Relaxed structures: NaBiS2

Biaxial strain was applied to NaBiS2 in the (0001) plane. Positive strain is tensile. Indices refer to the conventional cell of the ordered crystal (R-3m). On the cubic axes of the simpler crystal in which Na and Bi aren't told apart, (0001) is of the type {111}. The atoms and the rest of the lattice relaxed, so that the only stress is the imposed one.

NaBiS2 (R-3m), relaxed in r2SCAN+D3(BJ) (GPAW):
{"group": "R-3m", "cell": {"a": 4.02, "c": 20.019}, "sites": [["Bi", "3a", 0, 0, 0], ["Na", "3b", 0, 0, 0.5], ["S", "6c", 0, 0, 0.2527]]}

NaBiS2 (R-3m), relaxed in LDA (SIESTA):
{"group": "R-3m", "cell": {"a": 4.005, "c": 19.84}, "sites": [["Bi", "3a", 0, 0, 0], ["Na", "3b", 0, 0, 0.5], ["S", "6c", 0, 0, 0.2515]]}

NaBiS2 (R-3m), -1.6% biaxial strain in the (0001) plane, relaxed in PBEsol (VASP):
{"group": "R-3m", "cell": {"a": 3.949, "c": 20.45}, "sites": [["Bi", "3a", 0, 0, 0], ["Na", "3b", 0, 0, 0.5], ["S", "6c", 0, 0, 0.2534]]}

NaBiS2 (R-3m), -1.6% biaxial strain in the (0001) plane, relaxed in PBE (GPAW):
{"group": "R-3m", "cell": {"a": 4.003, "c": 20.703}, "sites": [["Bi", "3a", 0, 0, 0], ["Na", "3b", 0, 0, 0.5], ["S", "6c", 0, 0, 0.2538]]}

NaBiS2 (R-3m), -1.6% biaxial strain in the (0001) plane, relaxed in r2SCAN+D3(BJ) (GPAW):
{"group": "R-3m", "cell": {"a": 3.956, "c": 20.295}, "sites": [["Bi", "3a", 0, 0, 0], ["Na", "3b", 0, 0, 0.5], ["S", "6c", 0, 0, 0.2524]]}

NaBiS2 (R-3m), -1.6% biaxial strain in the (0001) plane, relaxed in LDA (SIESTA):
{"group": "R-3m", "cell": {"a": 3.941, "c": 20.135}, "sites": [["Bi", "3a", 0, 0, 0], ["Na", "3b", 0, 0, 0.5], ["S", "6c", 0, 0, 0.2513]]}

NaBiS2 (R-3m), -0.8% biaxial strain in the (0001) plane, relaxed in PBEsol (VASP):
{"group": "R-3m", "cell": {"a": 3.981, "c": 20.304}, "sites": [["Bi", "3a", 0, 0, 0], ["Na", "3b", 0, 0, 0.5], ["S", "6c", 0, 0, 0.2535]]}

NaBiS2 (R-3m), -0.8% biaxial strain in the (0001) plane, relaxed in PBE (GPAW):
{"group": "R-3m", "cell": {"a": 4.036, "c": 20.57}, "sites": [["Bi", "3a", 0, 0, 0], ["Na", "3b", 0, 0, 0.5], ["S", "6c", 0, 0, 0.254]]}

NaBiS2 (R-3m), -0.8% biaxial strain in the (0001) plane, relaxed in r2SCAN+D3(BJ) (GPAW):
{"group": "R-3m", "cell": {"a": 3.988, "c": 20.158}, "sites": [["Bi", "3a", 0, 0, 0], ["Na", "3b", 0, 0, 0.5], ["S", "6c", 0, 0, 0.2526]]}

NaBiS2 (R-3m), -0.8% biaxial strain in the (0001) plane, relaxed in LDA (SIESTA):
{"group": "R-3m", "cell": {"a": 3.973, "c": 19.988}, "sites": [["Bi", "3a", 0, 0, 0], ["Na", "3b", 0, 0, 0.5], ["S", "6c", 0, 0, 0.2514]]}

NaBiS2 (R-3m), +0.8% biaxial strain in the (0001) plane, relaxed in PBEsol (VASP):
{"group": "R-3m", "cell": {"a": 4.045, "c": 20.023}, "sites": [["Bi", "3a", 0, 0, 0], ["Na", "3b", 0, 0, 0.5], ["S", "6c", 0, 0, 0.2539]]}

NaBiS2 (R-3m), +0.8% biaxial strain in the (0001) plane, relaxed in PBE (GPAW):
{"group": "R-3m", "cell": {"a": 4.101, "c": 20.31}, "sites": [["Bi", "3a", 0, 0, 0], ["Na", "3b", 0, 0, 0.5], ["S", "6c", 0, 0, 0.2543]]}

NaBiS2 (R-3m), +0.8% biaxial strain in the (0001) plane, relaxed in r2SCAN+D3(BJ) (GPAW):
{"group": "R-3m", "cell": {"a": 4.052, "c": 19.878}, "sites": [["Bi", "3a", 0, 0, 0], ["Na", "3b", 0, 0, 0.5], ["S", "6c", 0, 0, 0.2529]]}

NaBiS2 (R-3m), +0.8% biaxial strain in the (0001) plane, relaxed in LDA (SIESTA):
{"group": "R-3m", "cell": {"a": 4.037, "c": 19.689}, "sites": [["Bi", "3a", 0, 0, 0], ["Na", "3b", 0, 0, 0.5], ["S", "6c", 0, 0, 0.2516]]}

NaBiS2 (R-3m), +1.6% biaxial strain in the (0001) plane, relaxed in PBEsol (VASP):
{"group": "R-3m", "cell": {"a": 4.077, "c": 19.881}, "sites": [["Bi", "3a", 0, 0, 0], ["Na", "3b", 0, 0, 0.5], ["S", "6c", 0, 0, 0.254]]}

NaBiS2 (R-3m), +1.6% biaxial strain in the (0001) plane, relaxed in PBE (GPAW):
{"group": "R-3m", "cell": {"a": 4.133, "c": 20.179}, "sites": [["Bi", "3a", 0, 0, 0], ["Na", "3b", 0, 0, 0.5], ["S", "6c", 0, 0, 0.2545]]}

NaBiS2 (R-3m), +1.6% biaxial strain in the (0001) plane, relaxed in r2SCAN+D3(BJ) (GPAW):
{"group": "R-3m", "cell": {"a": 4.084, "c": 19.737}, "sites": [["Bi", "3a", 0, 0, 0], ["Na", "3b", 0, 0, 0.5], ["S", "6c", 0, 0, 0.253]]}

NaBiS2 (R-3m), +1.6% biaxial strain in the (0001) plane, relaxed in LDA (SIESTA):
{"group": "R-3m", "cell": {"a": 4.07, "c": 19.537}, "sites": [["Bi", "3a", 0, 0, 0], ["Na", "3b", 0, 0, 0.5], ["S", "6c", 0, 0, 0.2517]]}

NaBiS2 (R-3m), +1.6% biaxial strain in the (0001) plane, other dimensions held, relaxed in PBEsol (VASP):
{"group": "R-3m", "cell": {"a": 4.077, "c": 20.164}, "sites": [["Bi", "3a", 0, 0, 0], ["Na", "3b", 0, 0, 0.5], ["S", "6c", 0, 0, 0.2548]]}

NaBiS2 (R-3m), +1.6% biaxial strain in the (0001) plane, other dimensions held, relaxed in PBE (GPAW):
{"group": "R-3m", "cell": {"a": 4.133, "c": 20.443}, "sites": [["Bi", "3a", 0, 0, 0], ["Na", "3b", 0, 0, 0.5], ["S", "6c", 0, 0, 0.2551]]}

NaBiS2 (R-3m), +1.6% biaxial strain in the (0001) plane, other dimensions held, relaxed in r2SCAN+D3(BJ) (GPAW):
{"group": "R-3m", "cell": {"a": 4.084, "c": 20.017}, "sites": [["Bi", "3a", 0, 0, 0], ["Na", "3b", 0, 0, 0.5], ["S", "6c", 0, 0, 0.2537]]}

NaBiS2 (R-3m), +1.6% biaxial strain in the (0001) plane, other dimensions held, relaxed in LDA (SIESTA):
{"group": "R-3m", "cell": {"a": 4.07, "c": 19.84}, "sites": [["Bi", "3a", 0, 0, 0], ["Na", "3b", 0, 0, 0.5], ["S", "6c", 0, 0, 0.2525]]}
